Relaxed structures: ZrTiSi4

One point defect at a time was put into ZrTiSi4: Si vacancy (site 3 of 4); Si vacancy (site 4 of 4). The perfect cell has 54 atoms. Its lattice was held, and the atoms relaxed.

A neutral Si vacancy (site 3 of 4) in ZrTiSi4 (Amm2), 54-atom cell, relaxed in PBEsol:
{"group": "Amm2", "cell": {"a": 10.816, "b": 10.777, "c": 14.016}, "sites": [["Si", "2a", 0, 0, 0.8769], ["Si", "2b", 0.5, 0, 0.0909], ["Si", "2b", 0.5, 0, 0.7679], ["Si", "4c", 0.165, 0, 0.7605], ["Si", "4c", 0.1665, 0, 0.0903], ["Si", "4c", 0.3314, 0, 0.8786], ["Si", "4c", 0.3317, 0, 0.591], ["Si", "4d", 0, 0.1629, 0.3858], ["Si", "4d", 0, 0.1686, 0.0901], ["Si", "4e", 0.5, 0.1664, 0.2683], ["Si", "4e", 0.5, 0.1673, 0.5908], ["Si", "8f", 0.1622, 0.163, 0.5912], ["Si", "8f", 0.1661, 0.1654, 0.2706], ["Si", "8f", 0.3302, 0.1691, 0.09], ["Si", "8f", 0.3339, 0.1673, 0.3822], ["Ti", "2a", 0, 0, 0.2308], ["Ti", "4c", 0.3339, 0, 0.2313], ["Ti", "4d", 0, 0.1715, 0.7324], ["Ti", "8f", 0.3344, 0.1678, 0.7316], ["Zr", "2b", 0.5, 0, 0.4392], ["Zr", "4c", 0.1706, 0, 0.438], ["Zr", "4e", 0.5, 0.1655, 0.9384], ["Zr", "8f", 0.1664, 0.1658, 0.9377]]}

A neutral Si vacancy (site 4 of 4) in ZrTiSi4 (Amm2), 54-atom cell, relaxed in PBEsol:
{"group": "Amm2", "cell": {"a": 10.816, "b": 10.777, "c": 14.016}, "sites": [["Si", "2a", 0, 0, 0.4374], ["Si", "2b", 0.5, 0, 0.2568], ["Si", "2b", 0.5, 0, 0.5489], ["Si", "4c", 0.1652, 0, 0.5527], ["Si", "4c", 0.1666, 0, 0.2577], ["Si", "4c", 0.332, 0, 0.7562], ["Si", "4c", 0.3323, 0, 0.4371], ["Si", "4d", 0, 0.1624, 0.929], ["Si", "4d", 0, 0.1684, 0.2574], ["Si", "4e", 0.5, 0.1664, 0.0483], ["Si", "4e", 0.5, 0.1671, 0.7565], ["Si", "8f", 0.1619, 0.1624, 0.7569], ["Si", "8f", 0.1657, 0.1654, 0.0457], ["Si", "8f", 0.3301, 0.1689, 0.2576], ["Si", "8f", 0.334, 0.1671, 0.9346], ["Ti", "2b", 0.5, 0, 0.8976], ["Ti", "4c", 0.171, 0, 0.8984], ["Ti", "4e", 0.5, 0.1662, 0.3983], ["Ti", "8f", 0.1665, 0.1657, 0.399], ["Zr", "2a", 0, 0, 0.1061], ["Zr", "4c", 0.3336, 0, 0.1055], ["Zr", "4d", 0, 0.1712, 0.6038], ["Zr", "8f", 0.3338, 0.1676, 0.6049]]}
